Relaxed structures: La2Ru3Co

One point defect at a time was put into La2Ru3Co: La-on-Co antisite; Ru-on-La antisite; O interstitial. The perfect cell has 24 atoms. Its lattice was held, and the atoms relaxed.

A neutral La-on-Co antisite in La2Ru3Co (R-3m), 24-atom cell, spin-polarized, relaxed in PBEsol:
{"group": "R-3m", "cell": {"a": 10.594, "c": 13.049}, "sites": [["Co", "9e", 0, 0.5, 0], ["La", "3a", 0, 0, 0], ["La", "6c", 0, 0, 0.382], ["La", "18h", 0.0155, 0.5077, 0.377], ["Ru", "18g", 0, 0.2482, 0.5], ["Ru", "18h", 0.0867, 0.1735, 0.1752]]}

A neutral Ru-on-La antisite in La2Ru3Co (R-3m), 24-atom cell, spin-polarized, relaxed in PBEsol:
{"group": "R3m", "cell": {"a": 10.594, "c": 13.049}, "sites": [["Co", "3a", 0, 0, 0.9939], ["Co", "9b", 0.1765, 0.3531, 0.3305], ["La", "3a", 0, 0, 0.3795], ["La", "9b", 0.0002, 0.5001, 0.6254], ["La", "9b", 0.0023, 0.5011, 0.3755], ["Ru", "3a", 0, 0, 0.6251], ["Ru", "9b", 0.084, 0.1679, 0.1661], ["Ru", "9b", 0.1652, 0.0826, 0.8181], ["Ru", "18c", 0.0038, 0.2414, 0.5091]]}

A neutral O interstitial in La2Ru3Co (R-3m), 24-atom cell, spin-polarized, relaxed in PBEsol:
25
Lattice="0 6.1164 4.3497 5.297 3.0582 -4.3497 -5.297 3.0582 -4.3497" pbc="T T T"
Ru 0.044 4.563 -6.487
Ru -1.323 6.839 -6.503
La 2.705 4.519 -4.862
La -2.6 4.559 -4.874
La -0.228 9.306 -4.79
Co -5.23 3.074 -4.296
Co -0.037 3.08 -4.333
Co -2.629 7.58 -4.296
Co 2.865 7.52 -4.126
La 0.114 6.148 -3.823
Ru -3.93 3.657 -2.24
Ru -1.209 3.756 -2.208
Ru 2.694 6.072 -2.15
Ru -2.483 6.162 -2.24
Ru -3.935 8.43 -2.153
Ru -0.039 1.497 -2.094
Ru 1.332 3.872 -2.094
Ru -1.282 8.384 -2.138
Ru 1.358 8.39 -2.052
O -3.595 5.134 -0.951
La 0.088 6.101 -0.512
La -2.618 7.531 0.527
La 0.09 3.006 0.603
La 2.57 7.691 0.65
Ru -1.263 5.335 2.199
